Relaxed structures: BaCuPS4

In BaCuPS4, every S atom was replaced by O, Se or Te. Each began in the structure of BaCuPS4, and the atoms and the lattice relaxed within its symmetry.

BaCuPS4 (I-4), relaxed in PBEsol (GPAW):
{"group": "I-4", "cell": {"a": 6.785, "c": 7.72}, "sites": [["Ba", "2a", 0, 0, 0], ["Cu", "2b", 0, 0, 0.5], ["P", "2d", 0, 0.5, 0.75], ["S", "8g", 0.1391, 0.7373, 0.631]]}

BaCuPS4 (I-4), relaxed in PBEsol+D3(BJ) (VASP):
{"group": "I-4", "cell": {"a": 6.737, "c": 7.392}, "sites": [["Ba", "2a", 0, 0, 0], ["Cu", "2b", 0, 0, 0.5], ["P", "2d", 0, 0.5, 0.75], ["S", "8g", 0.1429, 0.7385, 0.6309]]}

BaCuPS4 (I-4), relaxed in r2SCAN0 (VASP):
{"group": "I-4", "cell": {"a": 6.821, "c": 7.935}, "sites": [["Ba", "2a", 0, 0, 0], ["Cu", "2b", 0, 0, 0.5], ["P", "2d", 0, 0.5, 0.75], ["S", "8g", 0.133, 0.7269, 0.6271]]}

BaCuPO4 (I-4), unstable to distortion according to a learned potential, relaxed in PBEsol (GPAW):
{"group": "I-4", "cell": {"a": 5.738, "c": 6.954}, "sites": [["Ba", "2a", 0, 0, 0], ["Cu", "2b", 0, 0, 0.5], ["O", "8g", 0.1137, 0.698, 0.6279], ["P", "2d", 0, 0.5, 0.75]]}

BaCuPO4 (I-4), unstable to distortion according to a learned potential, relaxed in PBEsol+D3(BJ) (VASP):
{"group": "I-4", "cell": {"a": 5.734, "c": 6.632}, "sites": [["Ba", "2a", 0, 0, 0], ["Cu", "2b", 0, 0, 0.5], ["O", "8g", 0.1134, 0.6973, 0.6234], ["P", "2d", 0, 0.5, 0.75]]}

BaCuPO4 (I-4), unstable to distortion according to a learned potential, relaxed in r2SCAN0 (VASP):
{"group": "I-4", "cell": {"a": 5.672, "c": 7.191}, "sites": [["Ba", "2a", 0, 0, 0], ["Cu", "2b", 0, 0, 0.5], ["O", "8g", 0.1125, 0.6946, 0.6328], ["P", "2d", 0, 0.5, 0.75]]}

BaCuPO4 (I-4), unstable to distortion according to a learned potential, relaxed in HSE06 (VASP) (doubtful: it relaxed to a cell whose proportions differ from the given one's by over 8%):
{"group": "I-4", "cell": {"a": 5.637, "c": 7.479}, "sites": [["Ba", "2a", 0, 0, 0], ["Cu", "2b", 0, 0, 0.5], ["O", "8g", 0.1164, 0.695, 0.6361], ["P", "2d", 0, 0.5, 0.75]]}

BaCuPSe4 (I-4), relaxed in PBEsol (GPAW):
{"group": "I-4", "cell": {"a": 7.217, "c": 7.751}, "sites": [["Ba", "2a", 0, 0, 0], ["Cu", "2b", 0, 0, 0.5], ["P", "2d", 0, 0.5, 0.75], ["Se", "8g", 0.147, 0.7415, 0.6265]]}

BaCuPSe4 (I-4), relaxed in PBEsol+D3(BJ) (VASP):
{"group": "I-4", "cell": {"a": 7.145, "c": 7.448}, "sites": [["Ba", "2a", 0, 0, 0], ["Cu", "2b", 0, 0, 0.5], ["P", "2d", 0, 0.5, 0.75], ["Se", "8g", 0.1523, 0.7438, 0.6277]]}

BaCuPSe4 (I-4), relaxed in r2SCAN0 (VASP):
{"group": "I-4", "cell": {"a": 7.23, "c": 8.046}, "sites": [["Ba", "2a", 0, 0, 0], ["Cu", "2b", 0, 0, 0.5], ["P", "2d", 0, 0.5, 0.75], ["Se", "8g", 0.1411, 0.7317, 0.6234]]}

BaCuPSe4 (I-4), relaxed in HSE06 (VASP):
{"group": "I-4", "cell": {"a": 7.226, "c": 8.177}, "sites": [["Ba", "2a", 0, 0, 0], ["Cu", "2b", 0, 0, 0.5], ["P", "2d", 0, 0.5, 0.75], ["Se", "8g", 0.1431, 0.7331, 0.6258]]}

BaCuPTe4 (I-4), relaxed in PBEsol (GPAW):
{"group": "I-4", "cell": {"a": 7.872, "c": 7.866}, "sites": [["Ba", "2a", 0, 0, 0], ["Cu", "2b", 0, 0, 0.5], ["P", "2d", 0, 0.5, 0.75], ["Te", "8g", 0.1511, 0.7463, 0.6161]]}

BaCuPTe4 (I-4), relaxed in PBEsol+D3(BJ) (VASP) (doubtful: it relaxed to a cell whose proportions differ from the given one's by over 8%):
{"group": "I-4", "cell": {"a": 7.767, "c": 7.584}, "sites": [["Ba", "2a", 0, 0, 0], ["Cu", "2b", 0, 0, 0.5], ["P", "2d", 0, 0.5, 0.75], ["Te", "8g", 0.1587, 0.7492, 0.6185]]}

BaCuPTe4 (I-4), relaxed in r2SCAN0 (VASP):
{"group": "I-4", "cell": {"a": 7.833, "c": 8.415}, "sites": [["Ba", "2a", 0, 0, 0], ["Cu", "2b", 0, 0, 0.5], ["P", "2d", 0, 0.5, 0.75], ["Te", "8g", 0.1476, 0.7405, 0.6195]]}

BaCuPTe4 (I-4), relaxed in HSE06 (VASP):
{"group": "I-4", "cell": {"a": 7.874, "c": 8.397}, "sites": [["Ba", "2a", 0, 0, 0], ["Cu", "2b", 0, 0, 0.5], ["P", "2d", 0, 0.5, 0.75], ["Te", "8g", 0.1475, 0.74, 0.6185]]}

BaCuPSe4 (I-4), held on the lattice of BaCuPS4, relaxed in r2SCAN (VASP):
{"group": "I-4", "cell": {"a": 6.805, "c": 7.927}, "sites": [["Ba", "2a", 0, 0, 0], ["Cu", "2b", 0, 0, 0.5], ["P", "2d", 0, 0.5, 0.75], ["Se", "8g", 0.1651, 0.7589, 0.6486]]}

BaCuPSe4 (I-4), held on the lattice of BaCuPS4, relaxed in PBEsol (GPAW):
{"group": "I-4", "cell": {"a": 6.785, "c": 7.72}, "sites": [["Ba", "2a", 0, 0, 0], ["Cu", "2b", 0, 0, 0.5], ["P", "2d", 0, 0.5, 0.75], ["Se", "8g", 0.17, 0.7625, 0.652]]}

BaCuPSe4 (I-4), held on the lattice of BaCuPS4, relaxed in PBEsol+D3(BJ) (VASP):
{"group": "I-4", "cell": {"a": 6.736, "c": 7.393}, "sites": [["Ba", "2a", 0, 0, 0], ["Cu", "2b", 0, 0, 0.5], ["P", "2d", 0, 0.5, 0.75], ["Se", "8g", 0.1754, 0.7646, 0.6542]]}

BaCuPSe4 (I-4), held on the lattice of BaCuPS4, relaxed in r2SCAN0 (VASP):
{"group": "I-4", "cell": {"a": 6.821, "c": 7.936}, "sites": [["Ba", "2a", 0, 0, 0], ["Cu", "2b", 0, 0, 0.5], ["P", "2d", 0, 0.5, 0.75], ["Se", "8g", 0.1607, 0.7513, 0.6442]]}

BaCuPSe4 (I-4), held on the lattice of BaCuPS4, relaxed in HSE06 (VASP):
{"group": "I-4", "cell": {"a": 6.805, "c": 8.107}, "sites": [["Ba", "2a", 0, 0, 0], ["Cu", "2b", 0, 0, 0.5], ["P", "2d", 0, 0.5, 0.75], ["Se", "8g", 0.1629, 0.7535, 0.6471]]}
